Relaxed structures: UPAs

Films of UPAs with (100) faces were cut to different thicknesses. Each has the bulk's composition, and bare surfaces. The in-plane lattice was held at the bulk's, and all atoms relaxed.

UPAs (P4/nmm), spin-polarized, relaxed in PBEsol (VASP):
{"group": "P4/nmm", "origin": 2, "cell": {"a": 3.812, "c": 7.787}, "sites": [["As", "2a", 0.25, 0.75, 0], ["P", "2c", 0.25, 0.25, 0.355], ["U", "2c", 0.25, 0.25, 0.7049]]}

The (100) surface of UPAs (P4/nmm), 3.8 Å film, spin-polarized, relaxed in PBEsol (VASP):
6
Lattice="3.8119 0 0 0 7.7867 0 0 0 14.9061" pbc="T T F"
As 1.906 7.294 6.2
P 0 3.383 6.29
U 1.906 2.002 7.451
U 0 5.785 7.455
P 1.906 4.404 8.616
As 0 0.493 8.706

The (100) surface of UPAs (P4/nmm), 5.7 Å film, spin-polarized, relaxed in PBEsol (VASP):
9
Lattice="3.8119 0 0 0 7.7867 0 0 0 16.8122" pbc="T T F"
As 1.906 7.69 6.488
P 0 2.872 6.615
U 0 5.483 6.653
As 0 0 8.406
U 1.906 2.298 8.406
P 1.906 5.013 8.406
P 0 2.872 10.198
U 0 5.483 10.159
As 1.906 7.69 10.324

The (100) surface of UPAs (P4/nmm), 7.6 Å film, spin-polarized, relaxed in PBEsol (VASP):
12
Lattice="3.8119 0 0 0 7.7867 0 0 0 18.7183" pbc="T T F"
As 1.906 7.604 6.395
P 0 2.926 6.514
U 0 5.513 6.768
U 1.906 2.264 8.247
As 0 0.002 8.435
P 1.906 5.013 8.564
P 0 2.774 10.154
As 1.906 7.785 10.283
U 0 5.523 10.471
U 1.906 2.273 11.95
P 1.906 4.861 12.204
As 0 0.183 12.323

The (100) surface of UPAs (P4/nmm), 9.5 Å film, spin-polarized, relaxed in PBEsol (VASP):
15
Lattice="3.8119 0 0 0 7.7867 0 0 0 20.6244" pbc="T T F"
As 1.906 7.713 6.481
P 0 2.878 6.572
U 0 5.47 6.702
U 1.906 2.293 8.349
As 0 0.005 8.352
P 1.906 5.007 8.471
As 1.906 0.004 10.312
P 0 2.748 10.312
U 0 5.49 10.312
P 1.906 5.007 12.153
As 0 0.005 12.272
U 1.906 2.293 12.275
U 0 5.47 13.923
P 0 2.878 14.053
As 1.906 7.713 14.143
